Relaxed structures: NbCo2

In NbCo2, one Nb atom in 8 was replaced by Rh, La or Lu. All runs used one cell of 24 atoms, in which the atoms and the lattice relaxed.

NbCo2 (Fd-3m), relaxed in HSE12s:
{"group": "Fd-3m", "origin": 2, "cell": {"a": 6.671}, "sites": [["Co", "16d", 0, 0, 0.5], ["Nb", "8a", 0.125, 0.125, 0.125]]}

Rh substituting for Nb in NbCo2 (Fd-3m), 1 in 8, spin-polarized, relaxed in r2SCAN (doubtful: the cells may be in different spin or electronic states, so their differences needn't come from the stated change):
{"group": "P-43m", "cell": {"a": 6.759}, "sites": [["Co", "4e", 0.3751, 0.3751, 0.6249], ["Co", "12i", 0.1233, 0.1233, 0.6266], ["Nb", "3c", 0, 0.5, 0.5], ["Nb", "4e", 0.2401, 0.2401, 0.2401], ["Rh", "1a", 0, 0, 0]]}

Rh substituting for Nb in NbCo2 (Fd-3m), 1 in 8, spin-polarized, relaxed in PBEsol:
{"group": "P-43m", "cell": {"a": 6.625}, "sites": [["Co", "4e", 0.3766, 0.3766, 0.6234], ["Co", "12i", 0.1272, 0.1272, 0.6243], ["Nb", "3c", 0, 0.5, 0.5], ["Nb", "4e", 0.2366, 0.2366, 0.2366], ["Rh", "1a", 0, 0, 0]]}

Rh substituting for Nb in NbCo2 (Fd-3m), 1 in 8, spin-polarized, relaxed in HSE06 (doubtful):
{"group": "P-43m", "cell": {"a": 6.846}, "sites": [["Co", "4e", 0.371, 0.371, 0.629], ["Co", "12i", 0.1236, 0.1236, 0.624], ["Nb", "3c", 0, 0.5, 0.5], ["Nb", "4e", 0.2364, 0.2364, 0.2364], ["Rh", "1a", 0, 0, 0]]}

Rh substituting for Nb in NbCo2 (Fd-3m), 1 in 8, spin-polarized, relaxed in HSE12s (doubtful):
{"group": "P-43m", "cell": {"a": 6.989}, "sites": [["Co", "4e", 0.3737, 0.3737, 0.6263], ["Co", "12i", 0.1282, 0.1282, 0.6191], ["Nb", "3c", 0, 0.5, 0.5], ["Nb", "4e", 0.2293, 0.2293, 0.2293], ["Rh", "1a", 0, 0, 0]]}

La substituting for Nb in NbCo2 (Fd-3m), 1 in 8, relaxed in r2SCAN:
{"group": "P-43m", "cell": {"a": 6.754}, "sites": [["Co", "4e", 0.3746, 0.3746, 0.6254], ["Co", "12i", 0.1318, 0.1318, 0.6112], ["La", "1a", 0, 0, 0], ["Nb", "3c", 0, 0.5, 0.5], ["Nb", "4e", 0.2619, 0.2619, 0.2619]]}

La substituting for Nb in NbCo2 (Fd-3m), 1 in 8, relaxed in PBEsol:
{"group": "P-43m", "cell": {"a": 6.718}, "sites": [["Co", "4e", 0.3748, 0.3748, 0.6252], ["Co", "12i", 0.1314, 0.1314, 0.6124], ["La", "1a", 0, 0, 0], ["Nb", "3c", 0, 0.5, 0.5], ["Nb", "4e", 0.2604, 0.2604, 0.2604]]}

La substituting for Nb in NbCo2 (Fd-3m), 1 in 8, relaxed in HSE06:
{"group": "P-43m", "cell": {"a": 6.732}, "sites": [["Co", "4e", 0.3747, 0.3747, 0.6253], ["Co", "12i", 0.1326, 0.1326, 0.6098], ["La", "1a", 0, 0, 0], ["Nb", "3c", 0, 0.5, 0.5], ["Nb", "4e", 0.2646, 0.2646, 0.2646]]}

La substituting for Nb in NbCo2 (Fd-3m), 1 in 8, relaxed in HSE12s:
{"group": "P-43m", "cell": {"a": 6.741}, "sites": [["Co", "4e", 0.3755, 0.3755, 0.6245], ["Co", "12i", 0.1307, 0.1307, 0.6133], ["La", "1a", 0, 0, 0], ["Nb", "3c", 0, 0.5, 0.5], ["Nb", "4e", 0.2609, 0.2609, 0.2609]]}

Lu substituting for Nb in NbCo2 (Fd-3m), 1 in 8, spin-polarized, relaxed in r2SCAN (doubtful: the cells may be in different spin or electronic states, so their differences needn't come from the stated change):
{"group": "P-43m", "cell": {"a": 6.811}, "sites": [["Co", "4e", 0.3754, 0.3754, 0.6246], ["Co", "12i", 0.1262, 0.1262, 0.6228], ["Lu", "1a", 0, 0, 0], ["Nb", "3c", 0, 0.5, 0.5], ["Nb", "4e", 0.2579, 0.2579, 0.2579]]}

Lu substituting for Nb in NbCo2 (Fd-3m), 1 in 8, spin-polarized, relaxed in PBEsol:
{"group": "P-43m", "cell": {"a": 6.68}, "sites": [["Co", "4e", 0.3747, 0.3747, 0.6253], ["Co", "12i", 0.1281, 0.1281, 0.6189], ["Lu", "1a", 0, 0, 0], ["Nb", "3c", 0, 0.5, 0.5], ["Nb", "4e", 0.2553, 0.2553, 0.2553]]}

Lu substituting for Nb in NbCo2 (Fd-3m), 1 in 8, spin-polarized, relaxed in HSE06 (doubtful: the cells may be in different spin or electronic states, so their differences needn't come from the stated change):
{"group": "P-43m", "cell": {"a": 6.88}, "sites": [["Co", "4e", 0.3757, 0.3757, 0.6243], ["Co", "12i", 0.1267, 0.1267, 0.6222], ["Lu", "1a", 0, 0, 0], ["Nb", "3c", 0, 0.5, 0.5], ["Nb", "4e", 0.2596, 0.2596, 0.2596]]}
